Relaxed structures: TiTcCoSn

Films of TiTcCoSn with (110) faces were cut to different thicknesses. Each has the bulk's composition, and bare surfaces. The in-plane lattice was held at the bulk's, and all atoms relaxed.

TiTcCoSn (F-43m), relaxed in PBEsol (Quantum ESPRESSO):
{"group": "F-43m", "cell": {"a": 6.142}, "sites": [["Co", "4d", 0.25, 0.25, 0.75], ["Sn", "4b", 0, 0, 0.5], ["Tc", "4c", 0.25, 0.25, 0.25], ["Ti", "4a", 0, 0, 0]]}

The (110) surface of TiTcCoSn (F-43m), 4.3 Å film, spin-polarized, relaxed in r2SCAN (VASP) (doubtful):
8
Lattice="6.1821 0 0 0 4.3714 0 0 0 15.1721" pbc="T T F"
Sn 0.048 2.186 6.138
Ti 3.013 2.186 6.526
Tc 4.731 0 6.703
Co 1.482 0 6.767
Co 4.573 2.186 8.405
Tc 1.64 2.186 8.469
Ti 6.104 0 8.646
Sn 3.139 0 9.034

The (110) surface of TiTcCoSn (F-43m), 4.3 Å film, spin-polarized, relaxed in PBEsol (Quantum ESPRESSO):
8
Lattice="6.1421 0 0 0 4.3431 0 0 0 15.1721" pbc="T T F"
Sn 0.072 2.172 6.177
Ti 3.001 2.172 6.638
Tc 4.671 0 6.656
Co 1.469 0 6.793
Co 4.54 2.172 8.379
Ti 6.073 0 8.534
Tc 1.6 2.172 8.516
Sn 3.143 0 8.995

The (110) surface of TiTcCoSn (F-43m), 6.5 Å film, relaxed in r2SCAN (VASP):
12
Lattice="6.1821 0 0 0 4.3714 0 0 0 17.3442" pbc="T T F"
Sn 0.08 2.186 6.235
Tc 4.691 0 6.555
Ti 3.087 2.186 6.621
Co 1.466 0 6.687
Sn 3.091 0 8.672
Ti 6.14 0 8.672
Tc 1.494 2.186 8.672
Co 4.626 2.186 8.672
Co 1.466 0 10.657
Ti 3.087 2.186 10.723
Tc 4.691 0 10.789
Sn 0.08 2.186 11.109

The (110) surface of TiTcCoSn (F-43m), 6.5 Å film, relaxed in PBEsol (Quantum ESPRESSO):
12
Lattice="6.1421 0 0 0 4.3431 0 0 0 17.3442" pbc="T T F"
Sn 0.082 2.172 6.231
Tc 4.671 0 6.57
Ti 3.075 2.172 6.644
Co 1.449 0 6.71
Sn 3.07 0 8.672
Ti 6.094 0 8.672
Tc 1.473 2.172 8.672
Co 4.592 2.172 8.672
Co 1.449 0 10.634
Ti 3.075 2.172 10.7
Tc 4.671 0 10.774
Sn 0.082 2.172 11.114

The (110) surface of TiTcCoSn (F-43m), 8.7 Å film, relaxed in r2SCAN (VASP):
16
Lattice="6.1821 0 0 0 4.3714 0 0 0 19.5163" pbc="T T F"
Sn 0.084 2.186 6.22
Tc 4.695 0 6.569
Ti 3.103 2.186 6.598
Co 1.472 0 6.686
Ti 6.143 0 8.634
Tc 1.521 2.186 8.61
Co 4.623 2.186 8.614
Sn 3.087 0 8.705
Sn 6.178 2.186 10.812
Co 1.532 0 10.902
Tc 4.612 0 10.906
Ti 3.052 2.186 10.882
Co 4.563 2.186 12.83
Ti 0.012 0 12.918
Tc 1.604 2.186 12.948
Sn 3.175 0 13.296

The (110) surface of TiTcCoSn (F-43m), 8.7 Å film, relaxed in PBEsol (Quantum ESPRESSO):
16
Lattice="6.1421 0 0 0 4.3431 0 0 0 19.5163" pbc="T T F"
Sn 0.085 2.172 6.215
Tc 4.68 0 6.602
Ti 3.096 2.172 6.614
Co 1.45 0 6.721
Tc 1.507 2.172 8.603
Co 4.586 2.172 8.609
Sn 3.065 0 8.721
Ti 6.099 0 8.652
Sn 6.136 2.172 10.796
Co 1.515 0 10.908
Tc 4.578 0 10.914
Ti 3.028 2.172 10.864
Co 4.521 2.172 12.796
Ti 0.025 0 12.902
Tc 1.609 2.172 12.914
Sn 3.156 0 13.302
